Relaxed structures: Ge5Si

One point defect at a time was put into Ge5Si: Si vacancy; Ge vacancy (site 2 of 6); Cu interstitial. The perfect cell has 48 atoms. Its lattice was held, and the atoms relaxed.

Ge5Si (C2), relaxed in r2SCAN:
{"group": "C2", "cell": {"a": 8.34, "b": 8.352, "c": 7.042, "beta": 90.02}, "sites": [["Ge", "2a", 0, 0.4169, 0], ["Ge", "2b", 0, 0.5786, 0.5], ["Ge", "4c", 0.0854, 0.9986, 0.7466], ["Ge", "4c", 0.1015, 0.2301, 0.2473], ["Ge", "4c", 0.1067, 0.7724, 0.262], ["Ge", "4c", 0.2298, 0.6037, 0.0063], ["Si", "4c", 0.2283, 0.3975, 0.4901]]}

Ge5Si (C2), relaxed in PBEsol:
{"group": "C2", "cell": {"a": 8.304, "b": 8.315, "c": 6.936, "beta": 90.05}, "sites": [["Ge", "2a", 0, 0.4169, 0], ["Ge", "2b", 0, 0.5873, 0.5], ["Ge", "4c", 0.0896, 0.002, 0.7533], ["Ge", "4c", 0.0981, 0.7696, 0.2404], ["Ge", "4c", 0.1054, 0.2275, 0.2491], ["Ge", "4c", 0.2305, 0.399, 0.5055], ["Si", "4c", 0.2281, 0.5998, 0.9986]]}

A neutral Si vacancy in Ge5Si (C2), 48-atom cell, relaxed in r2SCAN:
47
Lattice="-8.3414 0 7.0437 8.3392 0 7.041 0.0011 8.3524 -7.0424" pbc="T T T"
Si -2.257 7.515 -3.598
Ge -0.016 4.797 -3.531
Si 2.229 7.446 -3.454
Ge -0.915 6.419 -1.851
Ge 3.38 6.123 -1.766
Ge 0.686 8.307 -1.776
Ge -0.016 3.515 -0.042
Ge -1.981 5.056 -0.025
Ge 1.906 5.084 0.016
Ge -4.16 7.63 0.041
Ge 4.201 7.675 -0.033
Ge 0.876 1.917 1.658
Ge 3.466 4.195 1.737
Ge 5.022 6.121 1.73
Ge -0.697 0 1.783
Ge -3.305 2.31 1.806
Ge -4.852 4.28 1.762
Ge -7.488 6.434 1.845
Ge 0.844 6.505 1.827
Ge -3.23 6.208 1.894
Ge -0.9 8.318 2.128
Ge 3.703 0.967 3.341
Si -6.427 3.324 3.364
Si 1.917 3.317 3.39
Ge -4.158 0.675 3.493
Ge 0 4.822 3.471
Si 2.295 7.485 3.545
Si -1.898 3.321 3.571
Si 6.423 3.273 3.581
Ge -5.04 2.315 5.144
Ge -3.426 4.188 5.23
Ge 4.883 4.165 5.227
Ge 0.73 8.346 5.195
Ge -0.875 1.889 5.291
Ge 7.478 1.89 5.294
Ge 3.193 2.365 5.282
Ge 3.381 6.133 5.269
Ge -0.264 6.108 5.586
Ge -6.055 0.875 6.92
Ge 2.219 0.818 7.016
Ge -1.929 4.964 7.049
Ge 1.808 5.105 6.992
Ge -2.173 0.754 7.13
Ge 6.1 0.873 7.089
Ge -0.033 3.366 7.102
Ge 0.831 1.808 8.832
Ge -3.235 2.291 8.808

A neutral Si vacancy in Ge5Si (C2), 48-atom cell, relaxed in PBEsol:
47
Lattice="-8.3004 0 6.9326 8.3068 0 6.9401 -0.0032 8.3148 -6.9364" pbc="T T T"
Ge -0.725 8.311 -5.17
Ge -0.027 4.808 -3.468
Si 2.238 7.41 -3.487
Si -2.253 7.51 -3.458
Ge 3.391 6.087 -1.808
Ge 0.728 8.258 -1.762
Ge -0.906 6.394 -1.736
Ge 1.896 5.043 -0.061
Ge -0.028 3.477 -0.031
Ge -4.137 7.561 0.042
Ge 4.185 7.607 -0.023
Ge -1.995 5.021 0.075
Ge 0.852 1.915 1.716
Ge -3.314 2.311 1.697
Ge 3.414 4.176 1.716
Ge -4.846 4.296 1.75
Ge -7.47 6.391 1.735
Ge 0.819 6.494 1.709
Ge 4.975 6.1 1.799
Ge -3.222 6.233 1.991
Ge -0.965 8.267 2.139
Ge 3.709 0.987 3.267
Ge -4.145 0.713 3.435
Si -6.394 3.341 3.384
Si -1.887 3.32 3.432
Si 1.912 3.318 3.428
Si 6.394 3.273 3.45
Ge 0.003 4.833 3.399
Si 2.282 7.472 3.414
Ge -0.826 1.882 5.118
Ge 7.47 1.895 5.145
Ge -5.01 2.311 5.138
Ge 3.396 6.108 5.112
Ge 0.751 8.307 5.112
Ge 4.897 4.137 5.156
Ge -3.366 4.157 5.154
Ge 3.202 2.335 5.283
Ge -0.297 6.097 5.528
Ge 1.846 5.028 6.819
Ge -2.123 0.709 6.938
Ge -6.033 0.849 6.886
Ge 6.084 0.852 6.921
Ge 2.2 0.778 6.998
Ge -0.012 3.317 6.989
Ge -1.92 4.919 7.025
Ge -3.22 2.293 8.562
Ge 0.797 1.8 8.799

A neutral Ge vacancy (site 2 of 6) in Ge5Si (C2), 48-atom cell, relaxed in r2SCAN:
{"group": "C2", "cell": {"a": 14.085, "b": 16.705, "c": 10.914, "beta": 130.17}, "sites": [["Ge", "2a", 0, 0.2097, 0], ["Ge", "2a", 0, 0.712, 0], ["Ge", "2b", 0, 0.5392, 0.5], ["Ge", "4c", 0.072, 0.3841, 0.8846], ["Ge", "4c", 0.0729, 0.6178, 0.8991], ["Ge", "4c", 0.0743, 0.1152, 0.904], ["Ge", "4c", 0.0768, 0.8938, 0.8797], ["Ge", "4c", 0.0793, 0.7513, 0.4152], ["Ge", "4c", 0.0825, 0.2377, 0.4207], ["Ge", "4c", 0.1089, 0.8051, 0.2299], ["Ge", "4c", 0.1162, 0.2987, 0.2381], ["Ge", "4c", 0.1359, 0.5513, 0.2681], ["Ge", "4c", 0.1389, 0.0514, 0.272], ["Ge", "4c", 0.1547, 0.4973, 0.0729], ["Ge", "4c", 0.164, 0.118, 0.6267], ["Ge", "4c", 0.1707, 0.9989, 0.0875], ["Ge", "4c", 0.172, 0.6367, 0.6052], ["Ge", "4c", 0.1744, 0.8696, 0.5977], ["Ge", "4c", 0.1753, 0.3598, 0.6015], ["Ge", "4c", 0.2449, 0.4571, 0.4983], ["Ge", "4c", 0.2477, 0.7929, 0.9925], ["Si", "4c", 0.1184, 0.4473, 0.7262], ["Si", "4c", 0.129, 0.9665, 0.7233], ["Si", "4c", 0.1313, 0.6995, 0.7703], ["Si", "4c", 0.1335, 0.1988, 0.7822]]}

A neutral Ge vacancy (site 2 of 6) in Ge5Si (C2), 48-atom cell, relaxed in PBEsol:
{"group": "C2", "cell": {"a": 13.873, "b": 16.63, "c": 10.815, "beta": 129.84}, "sites": [["Ge", "2a", 0, 0.9586, 0], ["Ge", "2b", 0, 0.2892, 0.5], ["Ge", "2b", 0, 0.7918, 0.5], ["Ge", "4c", 0.0404, 0.3851, 0.8801], ["Ge", "4c", 0.0685, 0.1419, 0.9022], ["Ge", "4c", 0.0727, 0.6293, 0.9067], ["Ge", "4c", 0.0738, 0.8634, 0.8967], ["Ge", "4c", 0.0788, 0.5033, 0.4229], ["Ge", "4c", 0.0812, 0.0016, 0.4086], ["Ge", "4c", 0.1163, 0.1953, 0.7305], ["Ge", "4c", 0.1166, 0.703, 0.7403], ["Ge", "4c", 0.1381, 0.4486, 0.7698], ["Ge", "4c", 0.1389, 0.9504, 0.7711], ["Ge", "4c", 0.1643, 0.2644, 0.0842], ["Ge", "4c", 0.1656, 0.7489, 0.0889], ["Ge", "4c", 0.1751, 0.8841, 0.5922], ["Ge", "4c", 0.1775, 0.3818, 0.5966], ["Ge", "4c", 0.1816, 0.6162, 0.6155], ["Ge", "4c", 0.1947, 0.1043, 0.6239], ["Ge", "4c", 0.2433, 0.7039, 0.4898], ["Ge", "4c", 0.2452, 0.0455, 0.0023], ["Si", "4c", 0.0972, 0.5295, 0.2191], ["Si", "4c", 0.1129, 0.0518, 0.2256], ["Si", "4c", 0.1333, 0.7998, 0.2705], ["Si", "4c", 0.1424, 0.2985, 0.284]]}

A neutral Cu interstitial in Ge5Si (C2), 48-atom cell, relaxed in r2SCAN:
49
Lattice="-8.3414 0 7.0437 8.3392 0 7.041 0.0011 8.3524 -7.0424" pbc="T T T"
Ge -0.737 8.35 -5.237
Si -2.277 7.511 -3.565
Ge -0.034 4.847 -3.518
Si 2.235 7.53 -3.424
Ge -0.889 6.473 -1.825
Ge 3.345 6.138 -1.746
Ge 0.031 3.461 0.007
Ge 1.932 5.043 0.034
Ge -1.888 5.051 -0.016
Ge -4.136 7.691 -0.045
Ge 4.166 7.682 0.022
Ge -3.326 6.123 1.731
Ge 0.839 1.908 1.811
Ge -3.278 2.317 1.829
Ge -4.895 4.204 1.786
Ge 3.454 4.193 1.807
Ge 5.002 6.124 1.772
Ge 0.897 6.465 1.821
Ge -7.477 6.465 1.861
Si -6.455 3.363 3.445
Ge -4.166 0.684 3.492
Si 1.901 3.358 3.484
Ge 0.008 4.862 3.516
Si -2.227 7.466 3.451
Si 2.275 7.52 3.547
Si 6.397 3.338 3.607
Si -1.888 3.352 3.567
Ge 4.334 0.694 3.804
Ge -5.02 2.345 5.126
Ge -3.425 4.221 5.234
Ge -0.894 6.436 5.21
Ge 0.65 8.348 5.151
Ge 0.702 0.026 5.277
Ge 7.465 1.941 5.295
Ge -0.832 1.969 5.283
Ge 3.236 2.368 5.289
Ge 4.883 4.217 5.291
Ge 3.289 6.125 5.291
Ge -6.175 0.972 6.795
Ge 2.235 0.88 7.036
Ge -1.926 5.055 7.029
Ge -2.237 0.912 7.079
Ge 6.086 0.888 7.097
Ge 0.001 3.504 7.052
Ge 1.904 5.08 7.093
Ge -0.712 0.006 8.818
Ge 0.829 1.947 8.807
Cu -5.305 0.511 8.889
Ge -3.304 2.284 8.9

A neutral Cu interstitial in Ge5Si (C2), 48-atom cell, relaxed in PBEsol:
49
Lattice="-8.3004 0 6.9326 8.3068 0 6.9401 -0.0032 8.3148 -6.9364" pbc="T T T"
Ge -0.758 8.314 -5.146
Ge -0.068 4.852 -3.462
Si -2.267 7.518 -3.421
Si 2.224 7.489 -3.429
Ge 3.388 6.114 -1.799
Ge -0.887 6.44 -1.71
Ge 1.941 5 -0.057
Ge -4.126 7.644 -0.086
Ge 0.042 3.412 0.006
Ge 4.163 7.616 0.029
Ge -1.888 5.001 0.083
Ge -3.279 2.323 1.711
Ge 0.872 6.439 1.695
Ge -4.919 4.191 1.755
Ge 3.409 4.18 1.786
Ge -3.371 6.126 1.768
Ge 4.958 6.11 1.847
Ge -7.468 6.421 1.768
Ge 0.836 1.896 1.853
Ge -4.149 0.728 3.422
Si -1.869 3.357 3.42
Ge 0.014 4.877 3.446
Si 2.278 7.501 3.387
Si 6.348 3.318 3.488
Si -6.439 3.382 3.468
Si 1.896 3.362 3.508
Si -2.223 7.429 3.475
Ge 4.349 0.745 3.827
Ge 0.666 8.284 5.03
Ge 7.468 1.932 5.137
Ge -0.782 1.957 5.101
Ge -4.981 2.348 5.107
Ge 3.301 6.093 5.109
Ge 0.738 0.005 5.21
Ge -3.351 4.194 5.154
Ge 4.895 4.188 5.23
Ge -0.878 6.383 5.211
Ge 3.2 2.38 5.33
Ge -6.175 0.95 6.717
Ge -2.216 0.903 6.877
Ge 6.084 0.864 6.924
Ge 0.015 3.444 6.94
Ge 1.9 5.047 6.902
Ge 2.216 0.831 7.036
Ge -1.915 4.994 7.025
Ge -0.756 0.003 8.686
Ge -3.308 2.268 8.682
Cu -5.197 0.546 8.777
Ge 0.793 1.938 8.771
